Relaxed structures: Mo2Si3C5

One point defect at a time was put into Mo2Si3C5: Si vacancy (site 1 of 2); Si-on-Mo antisite. The perfect cell has 30 atoms. Its lattice was held, and the atoms relaxed.

Mo2Si3C5 (Cm), relaxed in r2SCAN:
{"group": "Cm", "cell": {"a": 5.696, "b": 15.28, "c": 3.179, "beta": 123.93}, "sites": [["C", "2a", 0.4401, 0, 0.9395], ["C", "4b", 0.0199, 0.1059, 0.0199], ["C", "4b", 0.4888, 0.2005, 0.9893], ["Mo", "4b", 0.271, 0.4134, 0.2707], ["Si", "2a", 0.2269, 0, 0.2263], ["Si", "4b", 0.2618, 0.206, 0.2623]]}

Mo2Si3C5 (Cm), relaxed in PBEsol:
{"group": "Cm", "cell": {"a": 5.687, "b": 15.252, "c": 3.128, "beta": 123.37}, "sites": [["C", "2a", 0.4459, 0, 0.9462], ["C", "4b", 0.0203, 0.1064, 0.0199], ["C", "4b", 0.4907, 0.2003, 0.9911], ["Mo", "4b", 0.2645, 0.4105, 0.2639], ["Si", "2a", 0.2289, 0, 0.2289], ["Si", "4b", 0.2621, 0.2059, 0.2625]]}

A neutral Si vacancy (site 1 of 2) in Mo2Si3C5 (Cm), 30-atom cell, relaxed in r2SCAN:
29
Lattice="-3.1793 0 -4.7259 -6.3585 0 4.7259 1.5896 7.6398 2.363" pbc="T T T"
Si -3.245 0 -3.479
C -4.824 0 -2.528
C -1.909 0 -2.214
C -1.574 6.122 -2.136
Mo -1.441 1.554 -1.239
Si -4.721 4.52 -1.162
Si -1.606 4.584 -1.115
Mo -4.805 1.38 -1.012
C -6.46 1.747 -0.086
C -6.359 4.529 -0.136
C -3.18 4.568 -0.047
C -3.085 1.604 0.068
C 0.016 1.518 0.227
Si -3.122 0 1.084
Mo -6.475 6.116 1.108
Mo 0.149 6.086 1.124
Si -6.372 3.116 1.175
Si -3.131 3.12 1.201
Si -0.017 3.056 1.248
Mo -3.215 6.259 1.35
C -4.769 3.111 2.227
C -1.59 3.071 2.316
C -7.934 3.191 2.282
C -4.87 5.893 2.277
C -4.457 0 2.385
C -1.495 6.035 2.431
Mo -4.886 1.523 3.471
Si -4.782 4.524 3.538
C -6.344 4.449 4.645

A neutral Si vacancy (site 1 of 2) in Mo2Si3C5 (Cm), 30-atom cell, relaxed in PBEsol:
29
Lattice="-3.1283 0 -4.7495 -6.2566 0 4.7495 1.5641 7.6259 2.3748" pbc="T T T"
Si -3.179 0 -3.503
C -4.759 0 -2.533
C -1.85 0 -2.231
C -1.544 6.1 -2.147
Mo -1.432 1.547 -1.219
Si -4.66 4.513 -1.165
Mo -4.715 1.419 -1.079
Si -1.569 4.561 -1.117
C -6.336 1.74 -0.089
C -6.256 4.525 -0.122
C -3.134 4.554 -0.05
C -3.051 1.601 0.063
C 0.02 1.526 0.228
Si -3.111 0 1.081
Mo -6.363 6.101 1.127
Si -6.266 3.11 1.186
Si -3.096 3.113 1.209
Mo 0.132 6.079 1.156
Si -0.004 3.065 1.258
Mo -3.15 6.207 1.296
C -4.692 3.101 2.253
C -1.57 3.072 2.325
C -7.8 3.172 2.306
C -4.772 5.886 2.285
C -4.419 0 2.401
C -1.487 6.025 2.438
Mo -4.799 1.525 3.501
Si -4.702 4.516 3.561
C -6.236 4.454 4.68

A neutral Si-on-Mo antisite in Mo2Si3C5 (Cm), 30-atom cell, relaxed in r2SCAN:
30
Lattice="-3.1793 0 -4.7259 -6.3585 0 4.7259 1.5896 7.6398 2.363" pbc="T T T"
C -1.684 6.093 -2.319
Mo -1.395 1.514 -1.323
Si -4.725 4.537 -1.154
Si -1.613 4.59 -1.116
Si -1.634 7.601 -1.149
Mo -4.717 1.295 -0.964
C -3.218 7.621 -0.176
C -6.354 4.608 -0.11
C -0.002 4.522 -0.001
C -3.166 4.612 -0.014
C -0.045 7.506 -0.027
C -6.459 1.625 0.078
C -2.972 1.609 0.076
C 0.001 1.502 0.224
Si -6.425 0.032 1.082
Si -3.123 3.127 1.228
Si -0.034 3.056 1.249
Si -6.326 3.168 1.176
Si 0.008 6.024 1.173
Mo -6.436 6.325 1.21
Mo -3.193 6.354 1.403
C -4.761 3.1 2.261
C -7.93 3.181 2.302
C -1.576 3.045 2.363
C -1.44 6.046 2.387
C -4.914 6.05 2.459
Si -1.535 7.637 3.418
Mo -4.9 1.363 3.541
Si -4.783 4.505 3.57
C -3.205 7.628 4.327

A neutral Si-on-Mo antisite in Mo2Si3C5 (Cm), 30-atom cell, relaxed in PBEsol:
30
Lattice="-3.1283 0 -4.7495 -6.2566 0 4.7495 1.5641 7.6259 2.3748" pbc="T T T"
C -1.632 6.073 -2.342
Mo -1.42 1.521 -1.294
Si -4.656 4.52 -1.169
Si -1.588 7.585 -1.168
Si -1.583 4.58 -1.127
Mo -4.642 1.304 -1.011
C -3.162 7.597 -0.193
C -6.251 4.597 -0.098
C -0.004 4.519 -0.002
C -3.123 4.609 -0.019
C -0.033 7.508 -0.028
C -6.347 1.624 0.078
C -2.953 1.612 0.075
C -0.007 1.512 0.199
Si -6.322 0.04 1.114
Si -3.087 3.131 1.236
Si -6.231 3.162 1.193
Si 0.015 6.021 1.163
Mo -6.294 6.276 1.206
Si -0.034 3.057 1.255
Mo -3.146 6.307 1.363
C -4.709 0 2.04
C -4.687 3.09 2.294
C -7.805 3.168 2.318
C -1.561 3.03 2.37
C -1.433 6.026 2.388
C -4.809 6.045 2.494
Si -1.531 7.615 3.434
Mo -4.799 1.39 3.565
Si -4.706 4.496 3.6
